Relaxed structures: SrIn4Ga3

In SrIn4Ga3, one Ga atom in 12 (5-fold site) was replaced by Li, Al or Tl. All runs used one cell of 32 atoms, in which the atoms and the lattice relaxed.

SrIn4Ga3 (P4/mmm), relaxed in r2SCAN:
{"group": "P4/mmm", "cell": {"a": 4.953, "c": 8.169}, "sites": [["Ga", "1b", 0, 0, 0.5], ["Ga", "2h", 0.5, 0.5, 0.1517], ["In", "4i", 0, 0.5, 0.3165], ["Sr", "1a", 0, 0, 0]]}

SrIn4Ga3 (P4/mmm), relaxed in PBEsol:
{"group": "P4/mmm", "cell": {"a": 4.923, "c": 8.102}, "sites": [["Ga", "1b", 0, 0, 0.5], ["Ga", "2h", 0.5, 0.5, 0.152], ["In", "4i", 0, 0.5, 0.3156], ["Sr", "1a", 0, 0, 0]]}

SrIn4Ga3 (P4/mmm), relaxed in HSE06:
{"group": "P4/mmm", "cell": {"a": 4.977, "c": 8.212}, "sites": [["Ga", "1b", 0, 0, 0.5], ["Ga", "2h", 0.5, 0.5, 0.152], ["In", "4i", 0, 0.5, 0.3167], ["Sr", "1a", 0, 0, 0]]}

SrIn4Ga3 (P4/mmm), relaxed in HISS:
{"group": "P4/mmm", "cell": {"a": 4.946, "c": 8.172}, "sites": [["Ga", "1b", 0, 0, 0.5], ["Ga", "2h", 0.5, 0.5, 0.1518], ["In", "4i", 0, 0.5, 0.3172], ["Sr", "1a", 0, 0, 0]]}

Li substituting for Ga (5-fold site) in SrIn4Ga3 (P4/mmm), 1 in 12, relaxed in r2SCAN:
{"group": "I4mm", "cell": {"a": 9.729, "c": 16.793}, "sites": [["Ga", "2a", 0, 0, 0.1813], ["Ga", "2a", 0, 0, 0.6764], ["Ga", "2a", 0, 0, 0.825], ["Ga", "4b", 0, 0.5, 0.1756], ["Ga", "4b", 0, 0.5, 0.3246], ["Ga", "8c", 0.2495, 0.2495, 0.5002], ["In", "8d", 0, 0.2421, 0.4058], ["In", "8d", 0, 0.2446, 0.0922], ["In", "8d", 0, 0.2506, 0.5902], ["In", "8d", 0, 0.2526, 0.9095], ["Li", "2a", 0, 0, 0.3256], ["Sr", "8c", 0.2494, 0.2494, 0.7499]]}

Li substituting for Ga (5-fold site) in SrIn4Ga3 (P4/mmm), 1 in 12, relaxed in PBEsol:
{"group": "I4mm", "cell": {"a": 9.668, "c": 16.657}, "sites": [["Ga", "2a", 0, 0, 0.1835], ["Ga", "2a", 0, 0, 0.676], ["Ga", "2a", 0, 0, 0.8247], ["Ga", "4b", 0, 0.5, 0.1754], ["Ga", "4b", 0, 0.5, 0.3243], ["Ga", "8c", 0.2496, 0.2496, 0.5002], ["In", "8d", 0, 0.2426, 0.4051], ["In", "8d", 0, 0.2439, 0.0929], ["In", "8d", 0, 0.2509, 0.5903], ["In", "8d", 0, 0.2525, 0.9092], ["Li", "2a", 0, 0, 0.3272], ["Sr", "8c", 0.249, 0.249, 0.7497]]}

Li substituting for Ga (5-fold site) in SrIn4Ga3 (P4/mmm), 1 in 12, relaxed in HSE06:
{"group": "I4mm", "cell": {"a": 9.77, "c": 16.882}, "sites": [["Ga", "2a", 0, 0, 0.1822], ["Ga", "2a", 0, 0, 0.6763], ["Ga", "2a", 0, 0, 0.8251], ["Ga", "4b", 0, 0.5, 0.1754], ["Ga", "4b", 0, 0.5, 0.3247], ["Ga", "8c", 0.2495, 0.2495, 0.5002], ["In", "8d", 0, 0.2418, 0.4057], ["In", "8d", 0, 0.2443, 0.0922], ["In", "8d", 0, 0.2506, 0.59], ["In", "8d", 0, 0.2526, 0.9096], ["Li", "2a", 0, 0, 0.3261], ["Sr", "8c", 0.2495, 0.2495, 0.7499]]}

Li substituting for Ga (5-fold site) in SrIn4Ga3 (P4/mmm), 1 in 12, relaxed in HISS:
{"group": "I4mm", "cell": {"a": 9.712, "c": 16.804}, "sites": [["Ga", "2a", 0, 0, 0.1809], ["Ga", "2a", 0, 0, 0.6764], ["Ga", "2a", 0, 0, 0.8251], ["Ga", "4b", 0, 0.5, 0.1755], ["Ga", "4b", 0, 0.5, 0.3248], ["Ga", "8c", 0.2495, 0.2495, 0.5002], ["In", "8d", 0, 0.2419, 0.4062], ["In", "8d", 0, 0.2449, 0.0918], ["In", "8d", 0, 0.2505, 0.5901], ["In", "8d", 0, 0.2527, 0.9096], ["Li", "2a", 0, 0, 0.3253], ["Sr", "8c", 0.2499, 0.2499, 0.75]]}

Al substituting for Ga (5-fold site) in SrIn4Ga3 (P4/mmm), 1 in 12, relaxed in r2SCAN:
{"group": "I4mm", "cell": {"a": 9.908, "c": 16.357}, "sites": [["Al", "2a", 0, 0, 0.3273], ["Ga", "2a", 0, 0, 0.1742], ["Ga", "2a", 0, 0, 0.674], ["Ga", "2a", 0, 0, 0.8257], ["Ga", "4b", 0, 0.5, 0.1739], ["Ga", "4b", 0, 0.5, 0.3256], ["Ga", "8c", 0.2498, 0.2498, 0.0003], ["In", "8d", 0, 0.2492, 0.0916], ["In", "8d", 0, 0.2501, 0.5915], ["In", "8d", 0, 0.2502, 0.9082], ["In", "8d", 0, 0.2521, 0.4085], ["Sr", "8c", 0.25, 0.25, 0.7499]]}

Al substituting for Ga (5-fold site) in SrIn4Ga3 (P4/mmm), 1 in 12, relaxed in PBEsol:
{"group": "I4mm", "cell": {"a": 9.852, "c": 16.216}, "sites": [["Al", "2a", 0, 0, 0.3276], ["Ga", "2a", 0, 0, 0.174], ["Ga", "2a", 0, 0, 0.6739], ["Ga", "2a", 0, 0, 0.826], ["Ga", "4b", 0, 0.5, 0.1736], ["Ga", "4b", 0, 0.5, 0.3256], ["Ga", "8c", 0.2499, 0.2499, 0.0002], ["In", "8d", 0, 0.2493, 0.092], ["In", "8d", 0, 0.25, 0.5921], ["In", "8d", 0, 0.2502, 0.9076], ["In", "8d", 0, 0.2523, 0.4081], ["Sr", "8c", 0.2496, 0.2496, 0.25]]}

Al substituting for Ga (5-fold site) in SrIn4Ga3 (P4/mmm), 1 in 12, relaxed in HSE06:
{"group": "I4mm", "cell": {"a": 9.956, "c": 16.434}, "sites": [["Al", "2a", 0, 0, 0.3275], ["Ga", "2a", 0, 0, 0.1743], ["Ga", "2a", 0, 0, 0.6738], ["Ga", "2a", 0, 0, 0.8258], ["Ga", "4b", 0, 0.5, 0.1738], ["Ga", "4b", 0, 0.5, 0.3257], ["Ga", "8c", 0.2499, 0.2499, 0.0002], ["In", "8d", 0, 0.2492, 0.0915], ["In", "8d", 0, 0.2501, 0.5914], ["In", "8d", 0, 0.2501, 0.9082], ["In", "8d", 0, 0.2519, 0.4085], ["Sr", "8c", 0.2496, 0.2496, 0.2499]]}

Al substituting for Ga (5-fold site) in SrIn4Ga3 (P4/mmm), 1 in 12, relaxed in HISS:
{"group": "I4mm", "cell": {"a": 9.896, "c": 16.358}, "sites": [["Al", "2a", 0, 0, 0.3275], ["Ga", "2a", 0, 0, 0.1742], ["Ga", "2a", 0, 0, 0.6739], ["Ga", "2a", 0, 0, 0.8258], ["Ga", "4b", 0, 0.5, 0.1737], ["Ga", "4b", 0, 0.5, 0.3255], ["Ga", "8c", 0.2498, 0.2498, 0.0002], ["In", "8d", 0, 0.2491, 0.0913], ["In", "8d", 0, 0.25, 0.5912], ["In", "8d", 0, 0.2502, 0.9085], ["In", "8d", 0, 0.2524, 0.4088], ["Sr", "8c", 0.2495, 0.2495, 0.2499]]}

Tl substituting for Ga (5-fold site) in SrIn4Ga3 (P4/mmm), 1 in 12, relaxed in r2SCAN:
{"group": "I4mm", "cell": {"a": 9.961, "c": 16.439}, "sites": [["Ga", "2a", 0, 0, 0.1617], ["Ga", "2a", 0, 0, 0.6745], ["Ga", "2a", 0, 0, 0.8257], ["Ga", "4b", 0, 0.5, 0.1737], ["Ga", "4b", 0, 0.5, 0.3247], ["Ga", "8c", 0.2498, 0.2498, 0.0005], ["In", "8d", 0, 0.2491, 0.5934], ["In", "8d", 0, 0.2492, 0.9081], ["In", "8d", 0, 0.2531, 0.0905], ["In", "8d", 0, 0.2593, 0.412], ["Sr", "8c", 0.2495, 0.2495, 0.7502], ["Tl", "2a", 0, 0, 0.3225]]}

Tl substituting for Ga (5-fold site) in SrIn4Ga3 (P4/mmm), 1 in 12, relaxed in PBEsol:
{"group": "I4mm", "cell": {"a": 9.899, "c": 16.299}, "sites": [["Ga", "2a", 0, 0, 0.1603], ["Ga", "2a", 0, 0, 0.6745], ["Ga", "2a", 0, 0, 0.826], ["Ga", "4b", 0, 0.5, 0.1738], ["Ga", "4b", 0, 0.5, 0.3251], ["Ga", "8c", 0.2499, 0.2499, 0.0005], ["In", "8d", 0, 0.2491, 0.5939], ["In", "8d", 0, 0.2493, 0.9078], ["In", "8d", 0, 0.2539, 0.0909], ["In", "8d", 0, 0.2588, 0.4116], ["Sr", "8c", 0.2495, 0.2495, 0.7502], ["Tl", "2a", 0, 0, 0.3216]]}

Tl substituting for Ga (5-fold site) in SrIn4Ga3 (P4/mmm), 1 in 12, relaxed in HSE06:
{"group": "I4mm", "cell": {"a": 10.006, "c": 16.527}, "sites": [["Ga", "2a", 0, 0, 0.1619], ["Ga", "2a", 0, 0, 0.6744], ["Ga", "2a", 0, 0, 0.8258], ["Ga", "4b", 0, 0.5, 0.1738], ["Ga", "4b", 0, 0.5, 0.3251], ["Ga", "8c", 0.2498, 0.2498, 0.0004], ["In", "8d", 0, 0.2492, 0.5932], ["In", "8d", 0, 0.2492, 0.9083], ["In", "8d", 0, 0.2532, 0.0905], ["In", "8d", 0, 0.2585, 0.412], ["Sr", "8c", 0.2495, 0.2495, 0.7502], ["Tl", "2a", 0, 0, 0.3224]]}

Tl substituting for Ga (5-fold site) in SrIn4Ga3 (P4/mmm), 1 in 12, relaxed in HISS:
{"group": "I4mm", "cell": {"a": 9.946, "c": 16.443}, "sites": [["Ga", "2a", 0, 0, 0.1632], ["Ga", "2a", 0, 0, 0.6744], ["Ga", "2a", 0, 0, 0.8258], ["Ga", "4b", 0, 0.5, 0.1735], ["Ga", "4b", 0, 0.5, 0.3247], ["Ga", "8c", 0.2497, 0.2497, 0.0005], ["In", "8d", 0, 0.2491, 0.5928], ["In", "8d", 0, 0.2492, 0.9084], ["In", "8d", 0, 0.2526, 0.0902], ["In", "8d", 0, 0.2593, 0.4122], ["Sr", "8c", 0.2497, 0.2497, 0.7501], ["Tl", "2a", 0, 0, 0.3235]]}
